Relaxed structures: Zr2TaC2N

In Zr2TaC2N, one C atom in 8 (next to 3 Ta and 3 Zr) was replaced by B or Si. All runs used one cell of 24 atoms, in which the atoms and the lattice relaxed.

Zr2TaC2N (P3m1), relaxed in HSE12:
{"group": "P3m1", "cell": {"a": 3.235, "c": 7.898}, "sites": [["C", "1a", 0, 0, 0.4931], ["C", "1b", "1/3", "2/3", 0.8486], ["N", "1c", "2/3", "1/3", 0.1574], ["Ta", "1a", 0, 0, 0.9937], ["Zr", "1b", "1/3", "2/3", 0.3345], ["Zr", "1c", "2/3", "1/3", 0.6726]]}

Zr2TaC2N (P3m1), relaxed in HSE06:
{"group": "P3m1", "cell": {"a": 3.237, "c": 7.906}, "sites": [["C", "1a", 0, 0, 0.5065], ["C", "1b", "1/3", "2/3", 0.1514], ["N", "1c", "2/3", "1/3", 0.8428], ["Ta", "1a", 0, 0, 0.0059], ["Zr", "1b", "1/3", "2/3", 0.6657], ["Zr", "1c", "2/3", "1/3", 0.3276]]}

B substituting for C (next to 3 Ta and 3 Zr) in Zr2TaC2N (P3m1), 1 in 8, relaxed in r2SCAN:
{"group": "P3m1", "cell": {"a": 6.515, "c": 7.98}, "sites": [["B", "1a", 0, 0, 0.8465], ["C", "1b", "1/3", "2/3", 0.492], ["C", "3d", 0.0002, 0.5001, 0.8508], ["C", "3d", 0.3342, 0.1671, 0.4924], ["N", "1c", "2/3", "1/3", 0.158], ["N", "3d", 0.1672, 0.3344, 0.1573], ["Ta", "1b", "1/3", "2/3", 0.9926], ["Ta", "3d", 0.3326, 0.1663, 0.9948], ["Zr", "1a", 0, 0, 0.3365], ["Zr", "1c", "2/3", "1/3", 0.6727], ["Zr", "3d", 0.1682, 0.3364, 0.6703], ["Zr", "3d", 0.5002, 0.0003, 0.335]]}

B substituting for C (next to 3 Ta and 3 Zr) in Zr2TaC2N (P3m1), 1 in 8, relaxed in PBEsol:
{"group": "P3m1", "cell": {"a": 6.468, "c": 7.916}, "sites": [["B", "1a", 0, 0, 0.8459], ["C", "1b", "1/3", "2/3", 0.4932], ["C", "3d", 0.0002, 0.5001, 0.8494], ["C", "3d", 0.334, 0.167, 0.4936], ["N", "1c", "2/3", "1/3", 0.1582], ["N", "3d", 0.1672, 0.3343, 0.1574], ["Ta", "1b", "1/3", "2/3", 0.9943], ["Ta", "3d", 0.334, 0.167, 0.9968], ["Zr", "1a", 0, 0, 0.3348], ["Zr", "1c", "2/3", "1/3", 0.6723], ["Zr", "3d", 0.1685, 0.3369, 0.6697], ["Zr", "3d", 0.5002, 0.0003, 0.3336]]}

B substituting for C (next to 3 Ta and 3 Zr) in Zr2TaC2N (P3m1), 1 in 8, relaxed in HSE12:
{"group": "P3m1", "cell": {"a": 6.485, "c": 7.932}, "sites": [["B", "1a", 0, 0, 0.8459], ["C", "1b", "1/3", "2/3", 0.4917], ["C", "3d", 0.0002, 0.5001, 0.8498], ["C", "3d", 0.3341, 0.1671, 0.4919], ["N", "1c", "2/3", "1/3", 0.1587], ["N", "3d", 0.1673, 0.3346, 0.1581], ["Ta", "1b", "1/3", "2/3", 0.9928], ["Ta", "3d", 0.3329, 0.1665, 0.9946], ["Zr", "1a", 0, 0, 0.3367], ["Zr", "1c", "2/3", "1/3", 0.6731], ["Zr", "3d", 0.1683, 0.3367, 0.6706], ["Zr", "3d", 0.5002, 0.0003, 0.3354]]}

B substituting for C (next to 3 Ta and 3 Zr) in Zr2TaC2N (P3m1), 1 in 8, relaxed in HSE06:
{"group": "P3m1", "cell": {"a": 6.489, "c": 7.94}, "sites": [["B", "1a", 0, 0, 0.846], ["C", "1b", "1/3", "2/3", 0.492], ["C", "3d", 0.0002, 0.5001, 0.8497], ["C", "3d", 0.3341, 0.1671, 0.4923], ["N", "1c", "2/3", "1/3", 0.1586], ["N", "3d", 0.1673, 0.3345, 0.1579], ["Ta", "1b", "1/3", "2/3", 0.9931], ["Ta", "3d", 0.3331, 0.1665, 0.995], ["Zr", "1a", 0, 0, 0.3364], ["Zr", "1c", "2/3", "1/3", 0.6729], ["Zr", "3d", 0.1683, 0.3367, 0.6704], ["Zr", "3d", 0.5002, 0.0003, 0.3351]]}

Si substituting for C (next to 3 Ta and 3 Zr) in Zr2TaC2N (P3m1), 1 in 8, relaxed in r2SCAN:
{"group": "P3m1", "cell": {"a": 6.614, "c": 8.041}, "sites": [["C", "1b", "1/3", "2/3", 0.4913], ["C", "3d", 0.0022, 0.5011, 0.8445], ["C", "3d", 0.3303, 0.1651, 0.4911], ["N", "1c", "2/3", "1/3", 0.1818], ["N", "3d", 0.1743, 0.3486, 0.158], ["Si", "1a", 0, 0, 0.8632], ["Ta", "1b", "1/3", "2/3", 0.0007], ["Ta", "3d", 0.3809, 0.1905, 0.9977], ["Zr", "1a", 0, 0, 0.3289], ["Zr", "1c", "2/3", "1/3", 0.6664], ["Zr", "3d", 0.172, 0.344, 0.6647], ["Zr", "3d", 0.5011, 0.0022, 0.3332]]}

Si substituting for C (next to 3 Ta and 3 Zr) in Zr2TaC2N (P3m1), 1 in 8, relaxed in PBEsol:
{"group": "P3m1", "cell": {"a": 6.561, "c": 7.974}, "sites": [["C", "1b", "1/3", "2/3", 0.4907], ["C", "3d", 0.0018, 0.5009, 0.8448], ["C", "3d", 0.3306, 0.1653, 0.4929], ["N", "1c", "2/3", "1/3", 0.1812], ["N", "3d", 0.1718, 0.3436, 0.1568], ["Si", "1a", 0, 0, 0.8595], ["Ta", "1b", "1/3", "2/3", 0.9985], ["Ta", "3d", 0.3771, 0.1886, 0.0022], ["Zr", "1a", 0, 0, 0.3278], ["Zr", "1c", "2/3", "1/3", 0.6681], ["Zr", "3d", 0.1725, 0.345, 0.663], ["Zr", "3d", 0.5014, 0.0028, 0.3318]]}

Si substituting for C (next to 3 Ta and 3 Zr) in Zr2TaC2N (P3m1), 1 in 8, relaxed in HSE12:
{"group": "P3m1", "cell": {"a": 6.58, "c": 7.997}, "sites": [["C", "1b", "1/3", "2/3", 0.491], ["C", "3d", 0.0025, 0.5012, 0.8433], ["C", "3d", 0.3304, 0.1652, 0.4909], ["N", "1c", "2/3", "1/3", 0.1834], ["N", "3d", 0.1738, 0.3475, 0.1583], ["Si", "1a", 0, 0, 0.8633], ["Ta", "1b", "1/3", "2/3", 0.9993], ["Ta", "3d", 0.3812, 0.1906, 0.9987], ["Zr", "1a", 0, 0, 0.329], ["Zr", "1c", "2/3", "1/3", 0.667], ["Zr", "3d", 0.172, 0.3439, 0.665], ["Zr", "3d", 0.5012, 0.0025, 0.3328]]}

Si substituting for C (next to 3 Ta and 3 Zr) in Zr2TaC2N (P3m1), 1 in 8, relaxed in HSE06:
{"group": "P3m1", "cell": {"a": 6.585, "c": 8.003}, "sites": [["C", "1b", "1/3", "2/3", 0.491], ["C", "3d", 0.0023, 0.5011, 0.8436], ["C", "3d", 0.3304, 0.1652, 0.4912], ["N", "1c", "2/3", "1/3", 0.183], ["N", "3d", 0.1736, 0.3472, 0.158], ["Si", "1a", 0, 0, 0.8629], ["Ta", "1b", "1/3", "2/3", 0.9995], ["Ta", "3d", 0.3807, 0.1903, 0.999], ["Zr", "1a", 0, 0, 0.3289], ["Zr", "1c", "2/3", "1/3", 0.6669], ["Zr", "3d", 0.172, 0.3441, 0.6646], ["Zr", "3d", 0.5013, 0.0025, 0.3328]]}
